Relaxed structures: Ge5SSe2Te2

Hydrostatic pressure was applied to Ge5SSe2Te2. The atoms and the lattice relaxed at each pressure.

Ge5SSe2Te2 (R-3m), relaxed in PBEsol (VASP):
{"group": "R-3m", "cell": {"a": 4.005, "c": 48.822}, "sites": [["Ge", "3a", 0, 0, 0], ["Ge", "6c", 0, 0, 0.196], ["Ge", "6c", 0, 0, 0.4064], ["S", "3b", 0, 0, 0.5], ["Se", "6c", 0, 0, 0.105], ["Te", "6c", 0, 0, 0.2968]]}

Ge5SSe2Te2 (R-3m), relaxed in SOGGA11 (VASP):
{"group": "R-3m", "cell": {"a": 3.963, "c": 48.173}, "sites": [["Ge", "3b", 0, 0, 0.5], ["Ge", "6c", 0, 0, 0.0931], ["Ge", "6c", 0, 0, 0.3044], ["S", "3a", 0, 0, 0], ["Se", "6c", 0, 0, 0.3944], ["Te", "6c", 0, 0, 0.2035]]}

Ge5SSe2Te2 (R-3m), at 1 GPa, relaxed in r2SCAN (VASP):
{"group": "R-3m", "cell": {"a": 4.026, "c": 49.048}, "sites": [["Ge", "3a", 0, 0, 0], ["Ge", "6c", 0, 0, 0.1962], ["Ge", "6c", 0, 0, 0.4061], ["S", "3b", 0, 0, 0.5], ["Se", "6c", 0, 0, 0.1048], ["Te", "6c", 0, 0, 0.2969]]}

Ge5SSe2Te2 (R-3m), at 1 GPa, relaxed in PBEsol (VASP):
{"group": "R-3m", "cell": {"a": 3.986, "c": 48.555}, "sites": [["Ge", "3b", 0, 0, 0.5], ["Ge", "6c", 0, 0, 0.0936], ["Ge", "6c", 0, 0, 0.3041], ["S", "3a", 0, 0, 0], ["Se", "6c", 0, 0, 0.3949], ["Te", "6c", 0, 0, 0.2032]]}

Ge5SSe2Te2 (R-3m), at 1 GPa, relaxed in SOGGA11 (VASP):
{"group": "R-3m", "cell": {"a": 3.948, "c": 47.964}, "sites": [["Ge", "3b", 0, 0, 0.5], ["Ge", "6c", 0, 0, 0.093], ["Ge", "6c", 0, 0, 0.3045], ["S", "3a", 0, 0, 0], ["Se", "6c", 0, 0, 0.3944], ["Te", "6c", 0, 0, 0.2035]]}

Ge5SSe2Te2 (R-3m), at 2 GPa, relaxed in r2SCAN (VASP):
{"group": "R-3m", "cell": {"a": 4.007, "c": 48.789}, "sites": [["Ge", "3a", 0, 0, 0], ["Ge", "6c", 0, 0, 0.1962], ["Ge", "6c", 0, 0, 0.4061], ["S", "3b", 0, 0, 0.5], ["Se", "6c", 0, 0, 0.1049], ["Te", "6c", 0, 0, 0.2969]]}

Ge5SSe2Te2 (R-3m), at 2 GPa, relaxed in PBEsol (VASP):
{"group": "R-3m", "cell": {"a": 3.966, "c": 48.332}, "sites": [["Ge", "3b", 0, 0, 0.5], ["Ge", "6c", 0, 0, 0.0935], ["Ge", "6c", 0, 0, 0.3041], ["S", "3a", 0, 0, 0], ["Se", "6c", 0, 0, 0.3949], ["Te", "6c", 0, 0, 0.2033]]}

Ge5SSe2Te2 (R-3m), at 2 GPa, relaxed in SOGGA11 (VASP):
{"group": "R-3m", "cell": {"a": 3.933, "c": 47.756}, "sites": [["Ge", "3a", 0, 0, 0], ["Ge", "6c", 0, 0, 0.1955], ["Ge", "6c", 0, 0, 0.407], ["S", "3b", 0, 0, 0.5], ["Se", "6c", 0, 0, 0.1057], ["Te", "6c", 0, 0, 0.2964]]}

Ge5SSe2Te2 (R-3m), at 3 GPa, relaxed in r2SCAN (VASP):
{"group": "R-3m", "cell": {"a": 3.987, "c": 48.543}, "sites": [["Ge", "3b", 0, 0, 0.5], ["Ge", "6c", 0, 0, 0.0938], ["Ge", "6c", 0, 0, 0.3039], ["S", "3a", 0, 0, 0], ["Se", "6c", 0, 0, 0.3951], ["Te", "6c", 0, 0, 0.2031]]}

Ge5SSe2Te2 (R-3m), at 3 GPa, relaxed in PBEsol (VASP):
{"group": "R-3m", "cell": {"a": 3.949, "c": 48.085}, "sites": [["Ge", "3b", 0, 0, 0.5], ["Ge", "6c", 0, 0, 0.0935], ["Ge", "6c", 0, 0, 0.3042], ["S", "3a", 0, 0, 0], ["Se", "6c", 0, 0, 0.3948], ["Te", "6c", 0, 0, 0.2033]]}

Ge5SSe2Te2 (R-3m), at 3 GPa, relaxed in SOGGA11 (VASP):
{"group": "R-3m", "cell": {"a": 3.919, "c": 47.559}, "sites": [["Ge", "3a", 0, 0, 0], ["Ge", "6c", 0, 0, 0.1955], ["Ge", "6c", 0, 0, 0.4071], ["S", "3b", 0, 0, 0.5], ["Se", "6c", 0, 0, 0.1057], ["Te", "6c", 0, 0, 0.2964]]}

Ge5SSe2Te2 (R-3m), at 4 GPa, relaxed in r2SCAN (VASP):
{"group": "R-3m", "cell": {"a": 3.97, "c": 48.308}, "sites": [["Ge", "3b", 0, 0, 0.5], ["Ge", "6c", 0, 0, 0.0938], ["Ge", "6c", 0, 0, 0.3039], ["S", "3a", 0, 0, 0], ["Se", "6c", 0, 0, 0.395], ["Te", "6c", 0, 0, 0.2032]]}

Ge5SSe2Te2 (R-3m), at 4 GPa, relaxed in PBEsol (VASP):
{"group": "R-3m", "cell": {"a": 3.932, "c": 47.864}, "sites": [["Ge", "3a", 0, 0, 0], ["Ge", "6c", 0, 0, 0.1958], ["Ge", "6c", 0, 0, 0.4066], ["S", "3b", 0, 0, 0.5], ["Se", "6c", 0, 0, 0.1053], ["Te", "6c", 0, 0, 0.2967]]}

Ge5SSe2Te2 (R-3m), at 4 GPa, relaxed in SOGGA11 (VASP):
{"group": "R-3m", "cell": {"a": 3.905, "c": 47.375}, "sites": [["Ge", "3a", 0, 0, 0], ["Ge", "6c", 0, 0, 0.1954], ["Ge", "6c", 0, 0, 0.4071], ["S", "3b", 0, 0, 0.5], ["Se", "6c", 0, 0, 0.1058], ["Te", "6c", 0, 0, 0.2964]]}
